Crystal record: Li2MnOF4 (Cmc21)

The starting structure is that of Li2VOF4 (Cmc21), with V replaced by Mn.

Method
VASP relaxed the atoms and the lattice in PBE+U, with PBE PAW potentials (Li_sv, O, F, Mn_pv), a 520 eV cutoff, Gaussian smearing of 0.05 eV, U = 3.9 eV on Mn d and 7×7×2 k-points along the computed cell's own vectors. r2SCAN was run once at that geometry, with no U, from the same starting spins. The spins are collinear and spin–orbit coupling is left out, so no moment has an orbital part. An atom's moment is the part within a sphere round it, so the atoms' moments needn't add up to the cell's. In a test, such moments on V to Ni lay typically 0.2 to 0.4 μB from measured ordered moments. In a test, a search of spin orders like the one below ended with antiparallel spins for three in four known antiferromagnets, and with parallel ones for seven in eight ferromagnets.

Computing times, on virtual CPUs of a shared server
Method | k-points | Work | Runs | Total CPU time
PBE+U (VASP) | 7×7×2 | 1 cell of 16 atoms, relaxed | 6 | 2.1 h
r2SCAN (VASP) | 7×7×2 | 1 cell of 16 atoms, fixed geometry | 1 | 78 min
A total includes any relaxation, mostly from another method's geometry, and further runs for band edges, spin states, other properties or references, whose cells and meshes can differ.

The PBE+U formation energy is against the pure elements, each relaxed by the same method but with no U on Mn. It includes the fitted corrections of Wang et al. (2021) that the Materials Project uses: −0.687 eV for each O, −0.462 eV for each F and −1.668 eV for each Mn. In a test on known compounds, such values lay typically 0.05 eV per atom from measured enthalpies, and over 0.18 in one case of ten. It doesn't show whether the crystal is stable against other compounds.

Structure
The crystal is orthorhombic, Cmc21 (No. 36), with a = 3.674 Å, b = 9.765 Å, c = 10.084 Å. These and the sites are of the conventional cell, and the computed one has 16 atoms.

Element | Site | Position | Spin moment in PBE+U (μB) | Spin moment in r2SCAN (μB)
Li | 4a | 0, 0.3720, 0.4405 | 0.00 | 0.00
Li | 4a | 0, 0.6810, 0.2361 | 0.00 | 0.00
O | 4a | 0, 0.1920, 0.5632 | −0.02 | 0.09
F | 4a | 0, 0.5149, 0.1290 | 0.00 | 0.02
F | 4a | 0, 0.5667, 0.3940 | −0.02 | 0.00
F | 4a | 0, 0.1764, 0.9520 | −0.02 | 0.00
F | 4a | 0, 0.2575, 0.2289 | −0.02 | 0.00
Mn | 4a | 0, 0.3426, 0.0562 | 3.02 | 2.81

Results
Net spin moment of the 16-atom cell: PBE+U gives 6.00 μB, r2SCAN gives 6.00 μB
Formation energy: PBE+U gives −2.691 eV/atom
Volume: PBE+U gives 11.31 Å³ per atom

In PBE+U the state given has parallel spins, and a gap at the computed k-points. Its spins started with sizes of 5 μB on Mn. The crystal was first relaxed from a start with parallel spins, and one other pattern of signs was then tried at that geometry. The first state is the one given. The other had antiparallel spins that cancel, and lay 1 meV per atom of Mn above it. So small a difference leaves the true order open. The relaxation kept the symmetry of the atoms and their starting spins. Any distortions of under 0.02 Å were then averaged out.